Relaxed structures: Pt3PdSi2

In Pt3PdSi2, one Pd atom in 4 was replaced by Ag, In or Au. All runs used one cell of 24 atoms, in which the atoms and the lattice relaxed.

Pt3PdSi2 (C222), relaxed in revTPSS (VASP):
{"group": "C222", "cell": {"a": 5.571, "b": 5.89, "c": 5.565}, "sites": [["Pd", "2c", 0, 0.5, 0.5], ["Pt", "2a", 0, 0, 0], ["Pt", "2b", 0, 0.5, 0], ["Pt", "2d", 0, 0, 0.5], ["Si", "4k", 0.25, 0.25, 0.7508]]}

Ag substituting for Pd in Pt3PdSi2 (C222), 1 in 4, relaxed in PBE (VASP):
{"group": "F222", "cell": {"a": 11.217, "b": 11.225, "c": 12.132}, "sites": [["Ag", "4c", 0.25, 0.25, 0.25], ["Pd", "4d", 0.25, 0.25, 0.75], ["Pd", "8e", 0.2495, 0, 0.5], ["Pt", "4a", 0, 0, 0], ["Pt", "4b", 0, 0, 0.5], ["Pt", "8f", 0, 0.2495, 0.5], ["Pt", "8g", 0, 0, 0.2518], ["Pt", "8h", 0.25, 0.25, 0.5001], ["Pt", "8i", 0.25, 0.0004, 0.25], ["Pt", "8j", 0.0005, 0.25, 0.25], ["Si", "16k", 0.1208, 0.1216, 0.1223], ["Si", "16k", 0.1243, 0.1253, 0.6248]]}

In substituting for Pd in Pt3PdSi2 (C222), 1 in 4, relaxed in PBE (VASP):
{"group": "F222", "cell": {"a": 11.265, "b": 11.284, "c": 12.185}, "sites": [["In", "4c", 0.25, 0.25, 0.25], ["Pd", "4d", 0.25, 0.25, 0.75], ["Pd", "8e", 0.2489, 0, 0.5], ["Pt", "4a", 0, 0, 0], ["Pt", "4b", 0, 0, 0.5], ["Pt", "8f", 0, 0.2489, 0.5], ["Pt", "8g", 0, 0, 0.2543], ["Pt", "8h", 0.25, 0.25, 0.0008], ["Pt", "8i", 0.25, 0.0004, 0.25], ["Pt", "8j", 0.0008, 0.25, 0.25], ["Si", "16k", 0.1171, 0.1177, 0.12], ["Si", "16k", 0.125, 0.1261, 0.6246]]}

Au substituting for Pd in Pt3PdSi2 (C222), 1 in 4, relaxed in PBE (VASP):
{"group": "F222", "cell": {"a": 11.206, "b": 11.208, "c": 12.169}, "sites": [["Au", "4c", 0.25, 0.25, 0.25], ["Pd", "4d", 0.25, 0.25, 0.75], ["Pd", "8e", 0.2496, 0, 0.5], ["Pt", "4a", 0, 0, 0], ["Pt", "4b", 0, 0, 0.5], ["Pt", "8f", 0, 0.2495, 0.5], ["Pt", "8g", 0, 0, 0.2506], ["Pt", "8h", 0.25, 0.25, 0.5015], ["Pt", "8i", 0.25, 0.0001, 0.75], ["Pt", "8j", 0, 0.25, 0.75], ["Si", "16k", 0.1215, 0.1224, 0.1222], ["Si", "16k", 0.124, 0.1249, 0.625]]}

Au substituting for Pd in Pt3PdSi2 (C222), 1 in 4, relaxed in revTPSS (VASP):
{"group": "F222", "cell": {"a": 11.091, "b": 11.094, "c": 11.994}, "sites": [["Au", "4c", 0.25, 0.25, 0.25], ["Pd", "4d", 0.25, 0.25, 0.75], ["Pd", "8e", 0.2496, 0, 0.5], ["Pt", "4a", 0, 0, 0], ["Pt", "4b", 0, 0, 0.5], ["Pt", "8f", 0, 0.2496, 0.5], ["Pt", "8g", 0, 0, 0.2507], ["Pt", "8h", 0.25, 0.25, 0.5011], ["Pt", "8i", 0.25, 0.0001, 0.75], ["Pt", "8j", 0.0001, 0.25, 0.75], ["Si", "16k", 0.1219, 0.1225, 0.1225], ["Si", "16k", 0.1243, 0.125, 0.6249]]}
